Relaxed structures: Ge9C

In Ge9C, one Ge atom in 36 (site 8 of 9) was replaced by Al, Si or Ga. All runs used one cell of 40 atoms, in which the atoms and the lattice relaxed.

Al substituting for Ge (site 8 of 9) in Ge9C (R3m), 1 in 36, relaxed in r2SCAN:
{"group": "R3m", "cell": {"a": 7.752, "c": 47.735}, "sites": [["Al", "3a", 0, 0, 0.0589], ["C", "3a", 0, 0, 0.1001], ["C", "9b", 0.0048, 0.5024, 0.0981], ["Ge", "3a", 0, 0, 0.2497], ["Ge", "3a", 0, 0, 0.3007], ["Ge", "3a", 0, 0, 0.4437], ["Ge", "3a", 0, 0, 0.4952], ["Ge", "3a", 0, 0, 0.6538], ["Ge", "3a", 0, 0, 0.705], ["Ge", "3a", 0, 0, 0.8477], ["Ge", "3a", 0, 0, 0.8989], ["Ge", "9b", 0.0006, 0.5003, 0.3016], ["Ge", "9b", 0.0009, 0.5004, 0.2503], ["Ge", "9b", 0.0016, 0.5008, 0.4957], ["Ge", "9b", 0.004, 0.502, 0.0564], ["Ge", "9b", 0.0043, 0.5021, 0.7039], ["Ge", "9b", 0.1669, 0.3338, 0.1803], ["Ge", "9b", 0.167, 0.3341, 0.2316], ["Ge", "9b", 0.1676, 0.3352, 0.9866], ["Ge", "9b", 0.169, 0.338, 0.7776]]}

Al substituting for Ge (site 8 of 9) in Ge9C (R3m), 1 in 36, relaxed in PBEsol:
{"group": "R3m", "cell": {"a": 7.737, "c": 47.799}, "sites": [["Al", "3a", 0, 0, 0.5595], ["C", "3a", 0, 0, 0.6006], ["C", "9b", 0.0044, 0.5022, 0.5984], ["Ge", "3a", 0, 0, 0.1541], ["Ge", "3a", 0, 0, 0.2052], ["Ge", "3a", 0, 0, 0.3478], ["Ge", "3a", 0, 0, 0.3989], ["Ge", "3a", 0, 0, 0.7496], ["Ge", "3a", 0, 0, 0.8006], ["Ge", "3a", 0, 0, 0.9434], ["Ge", "3a", 0, 0, 0.9948], ["Ge", "9b", 0.0009, 0.5005, 0.8015], ["Ge", "9b", 0.0012, 0.5006, 0.7504], ["Ge", "9b", 0.0021, 0.5011, 0.9954], ["Ge", "9b", 0.0042, 0.5021, 0.5568], ["Ge", "9b", 0.0049, 0.5024, 0.204], ["Ge", "9b", 0.1669, 0.3337, 0.6801], ["Ge", "9b", 0.1671, 0.3342, 0.7313], ["Ge", "9b", 0.1676, 0.3353, 0.4867], ["Ge", "9b", 0.1686, 0.3371, 0.2772]]}

Si substituting for Ge (site 8 of 9) in Ge9C (R3m), 1 in 36, relaxed in r2SCAN:
{"group": "R3m", "cell": {"a": 7.757, "c": 47.478}, "sites": [["C", "3a", 0, 0, 0.0975], ["C", "9b", 0.1675, 0.335, 0.4318], ["Ge", "3a", 0, 0, 0.2507], ["Ge", "3a", 0, 0, 0.3023], ["Ge", "3a", 0, 0, 0.4438], ["Ge", "3a", 0, 0, 0.4955], ["Ge", "3a", 0, 0, 0.6533], ["Ge", "3a", 0, 0, 0.7045], ["Ge", "3a", 0, 0, 0.8466], ["Ge", "3a", 0, 0, 0.8982], ["Ge", "9b", 0.0004, 0.5002, 0.0566], ["Ge", "9b", 0.0004, 0.5002, 0.847], ["Ge", "9b", 0.0007, 0.5004, 0.8985], ["Ge", "9b", 0.0014, 0.5007, 0.6538], ["Ge", "9b", 0.0016, 0.5008, 0.4435], ["Ge", "9b", 0.0066, 0.5033, 0.7051], ["Ge", "9b", 0.1668, 0.3337, 0.5835], ["Ge", "9b", 0.1669, 0.3338, 0.6349], ["Ge", "9b", 0.167, 0.334, 0.8285], ["Si", "3a", 0, 0, 0.0578]]}

Si substituting for Ge (site 8 of 9) in Ge9C (R3m), 1 in 36, relaxed in PBEsol:
{"group": "R3m", "cell": {"a": 7.743, "c": 47.532}, "sites": [["C", "3a", 0, 0, 0.4022], ["C", "9b", 0.0016, 0.5008, 0.4013], ["Ge", "3a", 0, 0, 0.0047], ["Ge", "3a", 0, 0, 0.0565], ["Ge", "3a", 0, 0, 0.1977], ["Ge", "3a", 0, 0, 0.2492], ["Ge", "3a", 0, 0, 0.602], ["Ge", "3a", 0, 0, 0.6535], ["Ge", "3a", 0, 0, 0.7954], ["Ge", "3a", 0, 0, 0.8465], ["Ge", "9b", 0.0004, 0.5002, 0.2498], ["Ge", "9b", 0.0005, 0.5003, 0.1985], ["Ge", "9b", 0.0007, 0.5003, 0.0051], ["Ge", "9b", 0.1669, 0.3338, 0.7764], ["Ge", "9b", 0.1669, 0.3338, 0.9864], ["Ge", "9b", 0.1671, 0.3342, 0.935], ["Ge", "9b", 0.1674, 0.3349, 0.3901], ["Ge", "9b", 0.1674, 0.3349, 0.1793], ["Ge", "9b", 0.1702, 0.3404, 0.1281], ["Si", "3a", 0, 0, 0.4419]]}

Ga substituting for Ge (site 8 of 9) in Ge9C (R3m), 1 in 36, relaxed in r2SCAN:
{"group": "R3m", "cell": {"a": 7.749, "c": 47.739}, "sites": [["C", "3a", 0, 0, 0.0997], ["C", "9b", 0.0042, 0.5021, 0.0982], ["Ga", "3a", 0, 0, 0.058], ["Ge", "3a", 0, 0, 0.2497], ["Ge", "3a", 0, 0, 0.3008], ["Ge", "3a", 0, 0, 0.4438], ["Ge", "3a", 0, 0, 0.4952], ["Ge", "3a", 0, 0, 0.6537], ["Ge", "3a", 0, 0, 0.7049], ["Ge", "3a", 0, 0, 0.8477], ["Ge", "3a", 0, 0, 0.8989], ["Ge", "9b", 0.0004, 0.5002, 0.3016], ["Ge", "9b", 0.0007, 0.5004, 0.2503], ["Ge", "9b", 0.0014, 0.5007, 0.4957], ["Ge", "9b", 0.0033, 0.5017, 0.0565], ["Ge", "9b", 0.0043, 0.5021, 0.704], ["Ge", "9b", 0.1669, 0.3337, 0.1803], ["Ge", "9b", 0.167, 0.334, 0.2316], ["Ge", "9b", 0.1675, 0.335, 0.9866], ["Ge", "9b", 0.1689, 0.3378, 0.7776]]}

Ga substituting for Ge (site 8 of 9) in Ge9C (R3m), 1 in 36, relaxed in PBEsol:
{"group": "R3m", "cell": {"a": 7.734, "c": 47.801}, "sites": [["C", "3a", 0, 0, 0.1], ["C", "9b", 0.0039, 0.502, 0.0984], ["Ga", "3a", 0, 0, 0.0586], ["Ge", "3a", 0, 0, 0.2497], ["Ge", "3a", 0, 0, 0.3007], ["Ge", "3a", 0, 0, 0.4434], ["Ge", "3a", 0, 0, 0.4949], ["Ge", "3a", 0, 0, 0.654], ["Ge", "3a", 0, 0, 0.705], ["Ge", "3a", 0, 0, 0.8477], ["Ge", "3a", 0, 0, 0.8988], ["Ge", "9b", 0.0006, 0.5003, 0.3016], ["Ge", "9b", 0.001, 0.5005, 0.2504], ["Ge", "9b", 0.0018, 0.5009, 0.4954], ["Ge", "9b", 0.0035, 0.5018, 0.0569], ["Ge", "9b", 0.005, 0.5025, 0.7041], ["Ge", "9b", 0.1669, 0.3337, 0.1802], ["Ge", "9b", 0.1671, 0.3341, 0.2314], ["Ge", "9b", 0.1675, 0.3351, 0.9868], ["Ge", "9b", 0.1686, 0.3372, 0.7772]]}
